Relaxed structures: Cr2MnZnF8

One point defect at a time was put into Cr2MnZnF8: F vacancy (next to 1 Cr and 1 Mn); Li interstitial. The perfect cell has 24 atoms. Its lattice was held, and the atoms relaxed.

Cr2MnZnF8 (C2/m), spin-polarized, not the ground state, relaxed in HSE06:
{"group": "C2/m", "cell": {"a": 6.901, "b": 6.657, "c": 6.728, "beta": 95.03}, "sites": [["Cr", "4i", 0.0042, 0.5, 0.7543], ["F", "4i", 0.1996, 0.5, 0.4717], ["F", "4i", 0.2109, 0.5, 0.977], ["F", "8j", 0.0001, 0.1984, 0.7572], ["Mn", "2c", 0, 0, 0.5], ["Zn", "2a", 0, 0, 0]]}

Cr2MnZnF8 (C2/m), spin-polarized, not the ground state, relaxed in PBEsol:
{"group": "C2/m", "cell": {"a": 6.845, "b": 6.575, "c": 6.725, "beta": 95.57}, "sites": [["Cr", "4i", 0.0044, 0.5, 0.7549], ["F", "4i", 0.2011, 0.5, 0.4693], ["F", "4i", 0.2108, 0.5, 0.9777], ["F", "8j", 0.0003, 0.1992, 0.756], ["Mn", "2c", 0, 0, 0.5], ["Zn", "2a", 0, 0, 0]]}

Cr2MnZnF8 (C2/m), spin-polarized, not the ground state, relaxed in r2SCAN+rVV10:
{"group": "C2/m", "cell": {"a": 6.793, "b": 6.569, "c": 6.705, "beta": 94.67}, "sites": [["Cr", "4i", 0.0051, 0.5, 0.7549], ["F", "4i", 0.1985, 0.5, 0.4725], ["F", "4i", 0.2098, 0.5, 0.9805], ["F", "8j", 0, 0.1977, 0.7575], ["Mn", "2c", 0, 0, 0.5], ["Zn", "2a", 0, 0, 0]]}

A neutral F vacancy (next to 1 Cr and 1 Mn) in Cr2MnZnF8 (C2/m), 24-atom cell, spin-polarized, not the ground state, relaxed in HSE06:
23
Lattice="0 6.6571 0 -6.9006 0 0.0637 2.9227 -3.3286 6.6751" pbc="T T T"
F -4.942 0 0.212
F -3.513 1.997 1.646
Cr -0.086 3.329 1.582
F -3.513 4.661 1.646
F -0.143 1.31 1.657
F -0.143 5.347 1.657
Cr -3.763 0 1.802
F 1.14 3.329 3.124
Mn 0.064 0 3.35
Mn -3.693 3.329 3.372
F -2.71 0 3.47
F -1.642 3.329 3.567
F -0.313 -1.305 5.029
Cr -4.005 0 5.005
F -0.313 1.305 5.029
F -3.936 -1.998 5.098
F -3.936 1.998 5.098
Cr -0.344 3.329 5.056
F -2.449 0 6.648
F 1.636 0 6.615
F 0.91 3.329 6.578
Zn -0.515 0 6.666
Zn 2.889 3.329 6.671

A neutral F vacancy (next to 1 Cr and 1 Mn) in Cr2MnZnF8 (C2/m), 24-atom cell, spin-polarized, not the ground state, relaxed in PBEsol:
23
Lattice="0 6.5745 0 -6.8439 0 0.0981 2.8649 -3.2873 6.6527" pbc="T T T"
Zn -0.04 0 0.004
F -4.9 0 0.234
Cr -0.08 3.287 1.569
F -0.119 1.302 1.666
F -3.52 1.971 1.665
F -3.52 4.603 1.665
F -0.119 5.272 1.666
Cr -3.798 0 1.855
F 1.113 3.287 3.108
Mn 0.268 0 3.346
Mn -3.683 3.287 3.383
F -2.789 0 3.516
F -1.668 3.287 3.605
F -0.306 -1.295 5.009
Cr -4.037 0 5.017
F -0.306 1.295 5.009
F -3.962 -1.968 5.107
F -3.962 1.968 5.107
Cr -0.359 3.287 5.061
F -2.486 0 6.584
Zn -0.556 0 6.638
F 1.606 0 6.587
F 0.857 3.287 6.591

A neutral F vacancy (next to 1 Cr and 1 Mn) in Cr2MnZnF8 (C2/m), 24-atom cell, spin-polarized, not the ground state, relaxed in r2SCAN:
23
Lattice="0 6.6009 0 -6.8409 0 0.059 2.9019 -3.3004 6.6663" pbc="T T T"
Zn -0.039 0 0.005
F -4.896 0 0.212
F -3.488 1.984 1.634
Cr -0.1 3.3 1.574
F -3.488 4.617 1.634
F -0.139 1.3 1.653
F -0.139 5.301 1.653
Cr -3.74 0 1.815
F 1.121 3.3 3.119
Mn 0.191 0 3.344
Mn -3.665 3.3 3.361
F -2.683 0 3.476
F -1.632 3.3 3.567
F -0.298 -1.294 5.018
Cr -3.98 0 4.985
F -0.298 1.294 5.018
F -3.908 -1.983 5.094
F -3.908 1.983 5.094
Cr -0.34 3.3 5.059
F -2.443 0 6.599
Zn -0.514 0 6.643
F 1.621 0 6.589
F 0.891 3.3 6.599

A neutral F vacancy (next to 1 Cr and 1 Mn) in Cr2MnZnF8 (C2/m), 24-atom cell, spin-polarized, not the ground state, relaxed in r2SCAN+rVV10:
23
Lattice="0 6.5692 0 -6.7933 0 0.0452 2.895 -3.2846 6.6635" pbc="T T T"
Zn -0.038 0 0.007
F -4.852 0 0.206
F -3.448 1.977 1.624
Cr -0.112 3.285 1.574
F -3.448 4.592 1.624
F -0.151 1.292 1.65
F -0.151 5.277 1.65
Cr -3.694 0 1.807
F 1.108 3.285 3.12
Mn 0.19 0 3.339
Mn -3.638 3.285 3.348
F -2.622 0 3.462
F -1.61 3.285 3.551
F -0.293 -1.287 5.01
Cr -3.934 0 4.964
F -0.293 1.287 5.01
F -3.866 -1.977 5.081
F -3.866 1.977 5.081
Cr -0.332 3.285 5.052
F -2.421 0 6.594
Zn -0.493 0 6.635
F 1.618 0 6.574
F 0.886 3.285 6.602

A neutral Li interstitial in Cr2MnZnF8 (C2/m), 24-atom cell, spin-polarized, not the ground state, relaxed in HSE06:
25
Lattice="0 6.6571 0 -6.9006 0 0.0637 2.9227 -3.3286 6.6751" pbc="T T T"
F -6.218 3.394 0.248
Li -0.252 6.219 0.18
F -5.199 -0.12 0.413
F -1.692 3.421 0.385
Cr -3.621 -0.129 1.749
F -0.407 1.382 1.711
Cr -0.385 3.277 1.74
F -3.747 4.532 1.695
F -0.318 5.18 1.781
F -3.436 1.831 1.993
F 1.078 3.119 2.952
F -2.383 -0.252 3.311
Mn -0.335 -0.028 3.345
F -5.154 0.246 3.432
Mn -3.744 3.253 3.403
F -1.46 3.312 3.378
F 0.406 -1.547 4.585
Cr -0.055 3.268 4.943
F -3.783 -1.939 5.001
F -0.426 1.336 5.045
Cr -4.152 0.087 5.085
F -4.032 2.049 5.117
Zn -2.054 -1.769 6.094
F 0.845 3.197 6.63
Zn -0.661 -0.048 6.681

A neutral Li interstitial in Cr2MnZnF8 (C2/m), 24-atom cell, spin-polarized, not the ground state, relaxed in PBEsol:
25
Lattice="0 6.5745 0 -6.8439 0 0.0981 2.8649 -3.2873 6.6527" pbc="T T T"
Li -0.294 6.236 0.237
F -6.09 3.316 0.273
F -1.645 3.399 0.293
F -5.172 -0.098 0.52
F -0.443 1.297 1.698
Cr -0.391 3.217 1.73
F -3.722 4.481 1.729
Cr -3.607 -0.116 1.767
F -0.308 5.129 1.799
F -3.434 1.827 1.976
F 1.051 3.02 3.018
F -2.361 -0.232 3.27
Mn -0.315 -0.02 3.339
F -5.054 0.216 3.443
Mn -3.738 3.195 3.437
F -1.514 3.276 3.397
F 0.403 -1.517 4.562
Cr -0.146 3.256 4.927
F -3.797 -1.925 5.019
F -0.496 1.332 5.012
Cr -4.09 0.081 5.125
F -4.018 2.028 5.161
Zn -1.996 -1.788 6.022
F 0.694 3.153 6.639
Zn -0.689 -0.028 6.666

A neutral Li interstitial in Cr2MnZnF8 (C2/m), 24-atom cell, spin-polarized, not the ground state, relaxed in r2SCAN:
25
Lattice="0 6.6009 0 -6.8409 0 0.059 2.9019 -3.3004 6.6663" pbc="T T T"
F -6.114 3.331 0.25
Li -0.264 6.247 0.221
F -1.669 3.417 0.334
F -5.176 -0.109 0.454
Cr -3.597 -0.132 1.745
F -0.438 1.326 1.685
Cr -0.386 3.236 1.723
F -3.734 4.478 1.689
F -0.302 5.142 1.79
F -3.38 1.829 1.961
F 1.065 3.041 2.964
F -2.365 -0.265 3.298
Mn -0.322 -0.021 3.352
F -5.096 0.314 3.438
Mn -3.715 3.21 3.41
F -1.473 3.289 3.371
F 0.484 -1.537 4.537
Cr -0.073 3.259 4.923
F -3.75 -1.935 5.006
F -0.474 1.337 5.044
Cr -4.093 0.089 5.091
F -3.98 2.043 5.142
Zn -1.981 -1.799 6.022
F 0.81 3.173 6.61
Zn -0.665 -0.057 6.675

A neutral Li interstitial in Cr2MnZnF8 (C2/m), 24-atom cell, spin-polarized, not the ground state, relaxed in r2SCAN+rVV10:
25
Lattice="0 6.5692 0 -6.7933 0 0.0452 2.895 -3.2846 6.6635" pbc="T T T"
F -6.056 3.332 0.235
Li -0.264 6.225 0.228
F -1.655 3.406 0.312
F -5.139 -0.131 0.443
Cr -3.562 -0.135 1.735
F -0.432 1.311 1.665
Cr -0.384 3.22 1.715
F -3.707 4.45 1.683
F -0.311 5.122 1.794
F -3.331 1.823 1.938
F 1.062 3.016 2.959
F -2.353 -0.265 3.307
Mn -0.314 -0.012 3.35
F -5.048 0.339 3.418
Mn -3.68 3.19 3.402
F -1.461 3.269 3.367
F 0.512 -1.525 4.523
Cr -0.054 3.245 4.914
F -3.724 -1.931 5.002
F -0.473 1.331 5.046
Cr -4.052 0.092 5.077
F -3.945 2.042 5.138
Zn -1.958 -1.81 6.001
F 0.811 3.163 6.61
Zn -0.657 -0.065 6.666
